Orthorhombic Rh7Pt from first principles

Rh7Pt was derived from Ru7Pt (Fmm2; itself made from Ru by substitution) by replacing Ru by Rh.

Method
VASP relaxed the cell in PBEsol, with PBE PAW potentials (Rh_pv, Pt), a 450 eV cutoff, Gaussian smearing of 0.1 eV. A copy was also relaxed with the machine-learned potential PET-OMat-S.

Computing times, on virtual CPUs of a shared Intel Xeon server
Method | k-points | One run
PBEsol (VASP) | 9×9×9 | 1.9 min on 6 CPUs
LAK (VASP) | 9×9×9 | 5.6 min on 12 CPUs
PET-OMat-S | n/a | under 1 s on 1 CPU
One run is the wall time to compute the 8-atom cell from scratch, at fixed geometry with those k-points, plus any analysis of its bands, orbitals and charges, which differs between methods.

The density of states is a broadened average over interpolated bands, and can be 20% or more from the value at the Fermi level itself.

Properties
Formation energy (eV/atom): PBEsol gives 0.043, PET-OMat-S gives 0.038
Volume per atom (Å³): PBEsol gives 13.74, PET-OMat-S gives 14.31
Bulk modulus (GPa): PET-OMat-S gives 253
Density of states at E_F (states/eV per atom): PBEsol gives 1.69

It has no band gap in PBEsol, and the states at the Fermi level are mainly Rh d.

Stability
At 0 K, PET-OMat-S finds no imaginary vibration in a supercell of 64 atoms. In PBEsol it is unstable against its elements.

Structure
data_Rh7Pt
_symmetry_space_group_name_H-M 'Fmm2'
_symmetry_Int_Tables_number 42
_cell_length_a 5.386
_cell_length_b 8.747
_cell_length_c 9.331
_cell_angle_alpha 90
_cell_angle_beta 90
_cell_angle_gamma 90
loop_
_atom_site_label
_atom_site_fract_x
_atom_site_fract_y
_atom_site_fract_z
Rh1 0 0 0.2918
Rh2 0.25 0.25 0.2075
Rh3 0.2499 0 0.0417
Rh4 0 0.2485 0.4588
Pt1 0 0 0.792